Relaxed structures: HfPdCu

In HfPdCu, every Cu atom was replaced by Mn, Co or Au. Each began in the structure of HfPdCu, and the atoms and the lattice relaxed within its symmetry.

HfPdCu (I4mm), relaxed in BEEF-vdW (VASP):
{"group": "I4mm", "cell": {"a": 3.416, "c": 8.47}, "sites": [["Cu", "2a", 0, 0, 0.3333], ["Hf", "2a", 0, 0, 0.9996], ["Pd", "2a", 0, 0, 0.666]]}

HfPdCu (I4mm), relaxed in r2SCAN+rVV10 (our DFT code):
{"group": "I4mm", "cell": {"a": 3.364, "c": 8.335}, "sites": [["Cu", "2a", 0, 0, 0.3324], ["Hf", "2a", 0, 0, 0.9993], ["Pd", "2a", 0, 0, 0.6672]]}

HfPdMn (I4mm), spin-polarized, not the ground state, relaxed in BEEF-vdW (VASP):
{"group": "I4mm", "cell": {"a": 3.302, "c": 9.394}, "sites": [["Hf", "2a", 0, 0, 0.9994], ["Mn", "2a", 0, 0, 0.3308], ["Pd", "2a", 0, 0, 0.6687]]}

HfPdMn (I4mm), spin-polarized, not the ground state, relaxed in r2SCAN+rVV10 (our DFT code):
{"group": "I4mm", "cell": {"a": 3.276, "c": 9.339}, "sites": [["Hf", "2a", 0, 0, 0.0021], ["Mn", "2a", 0, 0, 0.3278], ["Pd", "2a", 0, 0, 0.6689]]}

HfPdCo (I4mm), spin-polarized, relaxed in PBEsol (our DFT code):
{"group": "I4mm", "cell": {"a": 3.216, "c": 8.769}, "sites": [["Co", "2a", 0, 0, 0.3412], ["Hf", "2a", 0, 0, 0.9899], ["Pd", "2a", 0, 0, 0.6678]]}

HfPdCo (I4mm), spin-polarized, relaxed in BEEF-vdW (VASP):
{"group": "I4mm", "cell": {"a": 3.274, "c": 8.951}, "sites": [["Co", "2a", 0, 0, 0.3417], ["Hf", "2a", 0, 0, 0.9901], ["Pd", "2a", 0, 0, 0.6671]]}

HfPdCo (I4mm), spin-polarized, relaxed in r2SCAN+rVV10 (our DFT code):
{"group": "I4mm", "cell": {"a": 3.252, "c": 8.821}, "sites": [["Co", "2a", 0, 0, 0.3371], ["Hf", "2a", 0, 0, 0.9927], ["Pd", "2a", 0, 0, 0.6691]]}

HfPdAu (I4mm), relaxed in PBEsol (our DFT code):
{"group": "I4mm", "cell": {"a": 3.465, "c": 8.589}, "sites": [["Au", "2a", 0, 0, 0.3343], ["Hf", "2a", 0, 0, 0.0025], ["Pd", "2a", 0, 0, 0.662]]}

HfPdAu (I4mm), relaxed in BEEF-vdW (VASP):
{"group": "I4mm", "cell": {"a": 3.519, "c": 8.78}, "sites": [["Au", "2a", 0, 0, 0.3352], ["Hf", "2a", 0, 0, 0.0032], ["Pd", "2a", 0, 0, 0.6605]]}

HfPdAu (I4mm), relaxed in r2SCAN+rVV10 (our DFT code):
{"group": "I4mm", "cell": {"a": 3.472, "c": 8.62}, "sites": [["Au", "2a", 0, 0, 0.3345], ["Hf", "2a", 0, 0, 0.0025], ["Pd", "2a", 0, 0, 0.6619]]}

HfPdAu (I4mm), relaxed in HSE06 (our DFT code):
{"group": "I4mm", "cell": {"a": 3.487, "c": 8.674}, "sites": [["Au", "2a", 0, 0, 0.3347], ["Hf", "2a", 0, 0, 0.0029], ["Pd", "2a", 0, 0, 0.6613]]}

HfPdAu (I4mm), held on the lattice of HfPdCu, relaxed in r2SCAN (our DFT code):
{"group": "I4mm", "cell": {"a": 3.379, "c": 8.359}, "sites": [["Au", "2a", 0, 0, 0.3336], ["Hf", "2a", 0, 0, 0.0019], ["Pd", "2a", 0, 0, 0.6634]]}

HfPdAu (I4mm), held on the lattice of HfPdCu, relaxed in PBEsol (our DFT code):
{"group": "I4mm", "cell": {"a": 3.36, "c": 8.302}, "sites": [["Au", "2a", 0, 0, 0.3333], ["Hf", "2a", 0, 0, 0.0019], ["Pd", "2a", 0, 0, 0.6637]]}

HfPdAu (I4mm), held on the lattice of HfPdCu, relaxed in BEEF-vdW (VASP):
{"group": "I4mm", "cell": {"a": 3.416, "c": 8.47}, "sites": [["Au", "2a", 0, 0, 0.334], ["Hf", "2a", 0, 0, 0.0022], ["Pd", "2a", 0, 0, 0.6626]]}

HfPdAu (I4mm), held on the lattice of HfPdCu, relaxed in r2SCAN+rVV10 (our DFT code):
{"group": "I4mm", "cell": {"a": 3.364, "c": 8.335}, "sites": [["Au", "2a", 0, 0, 0.3334], ["Hf", "2a", 0, 0, 0.0019], ["Pd", "2a", 0, 0, 0.6636]]}
